Tetragonal BaMg2AgZn from first principles

The starting structure is a calculated one from the Open Quantum Materials Database.

Our DFT code relaxed the cell in r2SCAN, with our DFT code's soft PAW datasets, plane waves to 500 eV, Gaussian smearing of 0.1 eV. A copy was also relaxed with the hybrid HSE06 (our DFT code).

Computing times, on virtual CPUs of a shared AMD EPYC server
Method | k-points | One run
r2SCAN (our DFT code) | 9×9×9 | 59 s on 1 CPU
r2SCAN+SOC (our DFT code) | 9×9×9 | 2.3 min on 1 CPU
HISS+SOC (our DFT code) | 7×7×7 | 3.1 min on 16 CPUs
HSE06 (our DFT code) | 7×7×7 | 1.7 min on 4 CPUs
One run is the wall time to compute the 5-atom cell from scratch, at fixed geometry with those k-points, plus any analysis of its bands, orbitals and charges, which differs between methods.

The plasma energy is the unscreened one, from the bands' slopes on the Fermi surface, which was sampled on a fine grid of its own, and not on the k-mesh. It is not the plasmon's energy, which is shifted by transitions between bands. Among metals that have been measured, Drude fits to optical data mostly come within 10% of such values for simple and noble metals. They are up to about 40% lower for transition metals and their compounds, and lower still for strongly correlated ones. The mean over directions is a root mean square. The resistivity is only the part that phonons cause in a perfect, ordered crystal, by the Boltzmann equation with harmonic phonons and no thermal expansion. In tests, half of 74 compounds measured 1.1 to 2 times r2SCAN's value, or 1.2 to 2.1 times PBEsol's, in part from their defects. A quarter measured more, carbides often several times as much, and a few about a third less than was computed. The mean over directions is the inverse of the mean conductivity, and is near a polycrystal's value. HSE06 tends to make a metal's bands too wide and its moments too large, so a GGA is often nearer to measurement.

{"space_group": "I4mm (No. 107)", "abc_angstrom": [4.598, 4.598, 12.444], "angles": [90, 90, 90], "sites": [["Mg", "4b", 0, 0.5, 0.2533], ["Zn", "2a", 0, 0, 0.3892], ["Ag", "2a", 0, 0, 0.6142], ["Ba", "2a", 0, 0, 0.0001]]}

At 0 K, r2SCAN finds no imaginary vibration in a supercell of 135 atoms.

Property | Method and value
Formation energy (eV/atom) | r2SCAN gives −0.175, HSE06 gives −0.176
Volume per atom (Å³) | r2SCAN gives 26.31, HSE06 gives 27.03
Resistivity from phonons at 300 K (mean over directions), in μΩ cm | r2SCAN gives 22.9
Drude plasma energy (mean over directions), in eV | r2SCAN gives 4.96

It has no band gap in r2SCAN. It has none in HISS+SOC or HSE06 either. LDA in the program GPAW disagrees on the volume per atom, giving 24.24 Å³.